Relaxed structures: W4MoCAs4

Biaxial strain was applied to W4MoCAs4 in the (11-20) plane. Positive strain is tensile. The atoms and the rest of the lattice relaxed, so that the only stress is the imposed one.

W4MoCAs4 (P3m1), relaxed in r2SCAN (VASP):
{"group": "P3m1", "cell": {"a": 3.23, "c": 16.523}, "sites": [["As", "1a", 0, 0, 0.2047], ["As", "1a", 0, 0, 0.4141], ["As", "1a", 0, 0, 0.7859], ["As", "1a", 0, 0, 0.9955], ["C", "1a", 0, 0, 0.5985], ["Mo", "1b", "1/3", "2/3", 0.6822], ["W", "1b", "1/3", "2/3", 0.1], ["W", "1b", "1/3", "2/3", 0.308], ["W", "1b", "1/3", "2/3", 0.5191], ["W", "1b", "1/3", "2/3", 0.8921]]}

W4MoCAs4 (P3m1), -0.75% biaxial strain in the (11-20) plane, relaxed in r2SCAN (VASP):
{"group": "Cm", "cell": {"a": 5.553, "b": 3.251, "c": 16.398, "beta": 90.0}, "sites": [["As", "2a", 0.4989, 0.5, 0.786], ["As", "2a", 0.499, 0.5, 0.9955], ["As", "2a", 0.4991, 0.5, 0.2046], ["As", "2a", 0.4992, 0.5, 0.4139], ["C", "2a", 0.0009, 0, 0.5986], ["Mo", "2a", 0.3337, 0, 0.6825], ["W", "2a", 0.3338, 0, 0.8921], ["W", "2a", 0.3339, 0, 0.1], ["W", "2a", 0.334, 0, 0.3079], ["W", "2a", 0.3341, 0, 0.5188]]}

W4MoCAs4 (P3m1), -0.75% biaxial strain in the (11-20) plane, relaxed in PBEsol (VASP):
{"group": "Cm", "cell": {"a": 5.47, "b": 3.204, "c": 16.585, "beta": 90.0}, "sites": [["As", "2a", 0.4988, 0.5, 0.7848], ["As", "2a", 0.4989, 0.5, 0.9949], ["As", "2a", 0.499, 0.5, 0.2049], ["As", "2a", 0.4991, 0.5, 0.4149], ["C", "2a", 0.0005, 0, 0.5992], ["Mo", "2a", 0.3338, 0, 0.681], ["W", "2a", 0.334, 0, 0.8908], ["W", "2a", 0.3341, 0, 0.0999], ["W", "2a", 0.3341, 0, 0.3091], ["W", "2a", 0.3342, 0, 0.5204]]}

W4MoCAs4 (P3m1), -0.75% biaxial strain in the (11-20) plane, relaxed in PBE (CP2K):
{"group": "Cm", "cell": {"a": 5.524, "b": 3.236, "c": 16.729, "beta": 90.0}, "sites": [["As", "2a", 0.4988, 0.5, 0.785], ["As", "2a", 0.4989, 0.5, 0.995], ["As", "2a", 0.499, 0.5, 0.2051], ["As", "2a", 0.4992, 0.5, 0.415], ["C", "2a", 0.0008, 0, 0.5984], ["Mo", "2a", 0.3338, 0, 0.6807], ["W", "2a", 0.3339, 0, 0.891], ["W", "2a", 0.334, 0, 0.1], ["W", "2a", 0.3341, 0, 0.3091], ["W", "2a", 0.3342, 0, 0.5207]]}

W4MoCAs4 (P3m1), -1.5% biaxial strain in the (11-20) plane, relaxed in r2SCAN (VASP):
{"group": "Cm", "cell": {"a": 5.511, "b": 3.274, "c": 16.274, "beta": 90.0}, "sites": [["As", "2a", 0.4977, 0.5, 0.7861], ["As", "2a", 0.4979, 0.5, 0.9955], ["As", "2a", 0.4981, 0.5, 0.2046], ["As", "2a", 0.4984, 0.5, 0.4138], ["C", "2a", 0.0018, 0, 0.5987], ["Mo", "2a", 0.3342, 0, 0.6827], ["W", "2a", 0.3344, 0, 0.8921], ["W", "2a", 0.3345, 0, 0.1], ["W", "2a", 0.3348, 0, 0.3079], ["W", "2a", 0.3349, 0, 0.5186]]}

W4MoCAs4 (P3m1), -1.5% biaxial strain in the (11-20) plane, relaxed in PBEsol (VASP):
{"group": "Cm", "cell": {"a": 5.429, "b": 3.229, "c": 16.46, "beta": 90.0}, "sites": [["As", "2a", 0.4976, 0.5, 0.785], ["As", "2a", 0.4978, 0.5, 0.995], ["As", "2a", 0.498, 0.5, 0.2049], ["As", "2a", 0.4982, 0.5, 0.4147], ["C", "2a", 0.001, 0, 0.5993], ["Mo", "2a", 0.3344, 0, 0.6813], ["W", "2a", 0.3347, 0, 0.891], ["W", "2a", 0.3349, 0, 0.0999], ["W", "2a", 0.335, 0, 0.3089], ["W", "2a", 0.3351, 0, 0.52]]}

W4MoCAs4 (P3m1), -1.5% biaxial strain in the (11-20) plane, relaxed in PBE (CP2K):
{"group": "Cm", "cell": {"a": 5.483, "b": 3.261, "c": 16.603, "beta": 90.0}, "sites": [["As", "2a", 0.4975, 0.5, 0.7852], ["As", "2a", 0.4978, 0.5, 0.9951], ["As", "2a", 0.498, 0.5, 0.2049], ["As", "2a", 0.4983, 0.5, 0.4148], ["C", "2a", 0.0014, 0, 0.5985], ["Mo", "2a", 0.3343, 0, 0.681], ["W", "2a", 0.3346, 0, 0.8912], ["W", "2a", 0.3348, 0, 0.1], ["W", "2a", 0.335, 0, 0.3089], ["W", "2a", 0.3351, 0, 0.5204]]}

W4MoCAs4 (P3m1), -2.25% biaxial strain in the (11-20) plane, relaxed in r2SCAN (VASP):
{"group": "Cm", "cell": {"a": 5.469, "b": 3.298, "c": 16.15, "beta": 90.0}, "sites": [["As", "2a", 0.4963, 0.5, 0.7861], ["As", "2a", 0.4967, 0.5, 0.9955], ["As", "2a", 0.497, 0.5, 0.2046], ["As", "2a", 0.4974, 0.5, 0.4137], ["C", "2a", 0.0027, 0, 0.5987], ["Mo", "2a", 0.3348, 0, 0.683], ["W", "2a", 0.3351, 0, 0.8921], ["W", "2a", 0.3352, 0, 0.1], ["W", "2a", 0.3357, 0, 0.3079], ["W", "2a", 0.3359, 0, 0.5184]]}

W4MoCAs4 (P3m1), -2.25% biaxial strain in the (11-20) plane, relaxed in PBEsol (VASP):
{"group": "Cm", "cell": {"a": 5.387, "b": 3.255, "c": 16.335, "beta": 90.0}, "sites": [["As", "2a", 0.4962, 0.5, 0.7852], ["As", "2a", 0.4966, 0.5, 0.995], ["As", "2a", 0.4968, 0.5, 0.2048], ["As", "2a", 0.4971, 0.5, 0.4145], ["C", "2a", 0.0014, 0, 0.5993], ["Mo", "2a", 0.3352, 0, 0.6817], ["W", "2a", 0.3356, 0, 0.8911], ["W", "2a", 0.3357, 0, 0.0999], ["W", "2a", 0.336, 0, 0.3087], ["W", "2a", 0.3361, 0, 0.5197]]}

W4MoCAs4 (P3m1), -2.25% biaxial strain in the (11-20) plane, relaxed in PBE (CP2K):
{"group": "Cm", "cell": {"a": 5.441, "b": 3.288, "c": 16.476, "beta": 90.0}, "sites": [["As", "2a", 0.4961, 0.5, 0.7853], ["As", "2a", 0.4965, 0.5, 0.9952], ["As", "2a", 0.4968, 0.5, 0.2048], ["As", "2a", 0.4972, 0.5, 0.4146], ["C", "2a", 0.0022, 0, 0.5985], ["Mo", "2a", 0.335, 0, 0.6814], ["W", "2a", 0.3353, 0, 0.8914], ["W", "2a", 0.3356, 0, 0.1], ["W", "2a", 0.3359, 0, 0.3087], ["W", "2a", 0.3362, 0, 0.5201]]}

W4MoCAs4 (P3m1), -2.25% biaxial strain in the (11-20) plane, other dimensions held, relaxed in r2SCAN (VASP):
{"group": "Cm", "cell": {"a": 5.469, "b": 3.23, "c": 16.15, "beta": 90.0}, "sites": [["As", "2a", 0.4981, 0.5, 0.786], ["As", "2a", 0.4983, 0.5, 0.9954], ["As", "2a", 0.4984, 0.5, 0.2045], ["As", "2a", 0.4986, 0.5, 0.4138], ["C", "2a", 0.0011, 0, 0.599], ["Mo", "2a", 0.3342, 0, 0.6828], ["W", "2a", 0.3343, 0, 0.892], ["W", "2a", 0.3344, 0, 0.1], ["W", "2a", 0.3346, 0, 0.3079], ["W", "2a", 0.3346, 0, 0.5185]]}

W4MoCAs4 (P3m1), -2.25% biaxial strain in the (11-20) plane, other dimensions held, relaxed in PBEsol (VASP):
{"group": "Cm", "cell": {"a": 5.387, "b": 3.182, "c": 16.335, "beta": 90.0}, "sites": [["As", "2a", 0.4981, 0.5, 0.7849], ["As", "2a", 0.4983, 0.5, 0.9949], ["As", "2a", 0.4984, 0.5, 0.2048], ["As", "2a", 0.4985, 0.5, 0.4147], ["C", "2a", 0.0005, 0, 0.5995], ["Mo", "2a", 0.3343, 0, 0.6814], ["W", "2a", 0.3345, 0, 0.8908], ["W", "2a", 0.3346, 0, 0.0999], ["W", "2a", 0.3347, 0, 0.309], ["W", "2a", 0.3347, 0, 0.5199]]}

W4MoCAs4 (P3m1), -2.25% biaxial strain in the (11-20) plane, other dimensions held, relaxed in PBE (CP2K):
{"group": "Cm", "cell": {"a": 5.441, "b": 3.214, "c": 16.476, "beta": 90.0}, "sites": [["As", "2a", 0.4981, 0.5, 0.7851], ["As", "2a", 0.4983, 0.5, 0.9951], ["As", "2a", 0.4984, 0.5, 0.2049], ["As", "2a", 0.4986, 0.5, 0.4148], ["C", "2a", 0.0008, 0, 0.5987], ["Mo", "2a", 0.3342, 0, 0.6812], ["W", "2a", 0.3344, 0, 0.8911], ["W", "2a", 0.3345, 0, 0.1], ["W", "2a", 0.3346, 0, 0.309], ["W", "2a", 0.3347, 0, 0.5202]]}
